Cubic PbMoF6 from first principles

This crystal was built from SrMoF6 (R-3m; itself a constructed crystal) by replacing Sr by Pb, then relaxing it anew from a structure of space group Fm-3m.

VASP relaxed the cell in r2SCAN, with PBE PAW potentials (F, Mo_sv, Pb_d), a 520 eV cutoff, Gaussian smearing of 0.1 eV. A copy was also relaxed with PBEsol (VASP) and the machine-learned potential PET-OMat-S.

Computing times, on virtual CPUs of a shared Intel Xeon server
Method | k-points | One run
r2SCAN (VASP) | 7×7×7 | not given
r2SCAN (GPAW) | 7×7×7 | 2.1 min on 8 CPUs
PBEsol (VASP) | 7×7×7 | not given
OFR2 (VASP) | 7×7×7 | not given
HSE06 (VASP) | 4×4×4 | not given
PET-OMat-S | n/a | under 1 s on 1 CPU
One run is the wall time to compute the 8-atom cell from scratch, at fixed geometry with those k-points, plus any analysis of its bands, orbitals and charges, which differs between methods.

r2SCAN often misses the gap of magnetic compounds like this one. Bulk PbMoF6 (Fm-3m) was computed with parallel spins. At its relaxed geometry under PBEsol, one antiparallel start ends within 15 meV per magnetic atom, so the true order is left open.

The crystal is cubic (Fm-3m). Its primitive cell in extended XYZ format, in Å:
8
Lattice="0 4.4075 4.4075 4.4075 0 4.4075 4.4075 4.4075 0" pbc="T T T"
F 2.444 4.408 4.408
F 6.371 4.408 4.408
F 4.408 2.444 4.408
F 4.408 6.371 4.408
F 4.408 4.408 2.444
F 4.408 4.408 6.371
Pb 0 0 0
Mo 4.408 4.408 4.408

Property | r2SCAN | PBEsol | PET-OMat-S
Formation energy (eV/atom) | −2.624 | −2.388 | n/a
Spin moment per atom (μB) | 0.25 | 0.25 | n/a
Volume per atom (Å³) | 21.41 | 21.12 | 22.24
Bulk modulus (GPa) | n/a | n/a | 48

It has no band gap in r2SCAN, and the states at the Fermi level are mainly Mo d. PBEsol+DMFT in the program w2dynamics has no result, as its Monte Carlo chains stayed in different states.

At 0 K, PET-OMat-S finds a vibration that is very soft or unstable. In r2SCAN another structure, of space group P312, lies 27 meV/atom lower.